Computed properties of In3GaTe2S2 (Cm)

This crystal was derived from In3GaTe2Se2 (Cm; itself made from InSe by substitution) by replacing Se by S.

The geometry is from r2SCAN+D3(BJ) (our DFT code, 500 eV cutoff) under symmetry constraints. Single-point runs followed with G0W0@HSE06 (VASP). Values from rVV10 (our DFT code) follow a separate relaxation.

Computing times, on virtual CPUs of a shared AMD EPYC server
Method | k-points | One run
r2SCAN+D3(BJ) (our DFT code) | 6×4×6 | 2.5 min on 1 CPU
rVV10 (our DFT code) | 6×4×6 | 86 s on 1 CPU
r2SCAN+rVV10 (VASP) | 6×4×6 | not given
MS0 (VASP) | 6×4×6 | not given
HSEsol (VASP) | 3×2×3 | not given
HSE06+D3(BJ) (our DFT code) | 4×3×4 | 2.6 min on 2 CPUs
G0W0@HSE06 (VASP) | 2×2×2 | not given
evGW@r2SCAN (VASP) | 2×2×2 | not given
One run is the wall time to compute the 8-atom cell from scratch, at fixed geometry with those k-points, plus any analysis of its bands, orbitals and charges, which differs between methods. Semilocal runs correct the energies, forces and stresses of HSE06+D3(BJ) (our DFT code) for a coarse k-mesh, and a single run's time leaves them out.

The G0W0@HSE06 gap is rough, as its basis and k-mesh aren't fully converged. Spin-orbit coupling is left out of the properties listed below, though the crystal holds Te. The formation energy's elemental references include the S8 molecule.

Band gap (eV): r2SCAN+D3(BJ) gives 0.94, G0W0@HSE06 gives 1.60, rVV10 gives 0.22
Formation energy (eV/atom): r2SCAN+D3(BJ) gives −0.556, rVV10 gives −0.427
Volume per atom (Å³): r2SCAN+D3(BJ) gives 30.62, rVV10 gives 31.57
Bulk modulus (GPa): rVV10 gives 25
Harmonic-mean electron mass (m_e): r2SCAN+D3(BJ) gives 0.222
Harmonic-mean hole mass (m_e): r2SCAN+D3(BJ) gives 0.40

In r2SCAN+D3(BJ) the valence edge is mainly S p and Te p. evGW@r2SCAN tends to overestimate gaps. The self-consistent evGW@r2SCAN in the program VASP gives a band gap of 1.58 eV.

At 0 K, r2SCAN+D3(BJ) finds no imaginary vibration at the zone centre.

Monoclinic, Cm (No. 8), with a = 17.954 Å, b = 4.016 Å, c = 6.933 Å, β = 101.4°
Ga 2a (0.8359, 0, 0.937)
S 2a (0.5513, 0, 0.201), 2a (0.2844, 0, 0.058)
In 2a (0.9860, 0, 0.013), 2a (0.3390, 0, 0.426), 2a (0.4957, 0, 0.506)
Te 2a (0.0796, 0, 0.731), 2a (0.7550, 0, 0.570)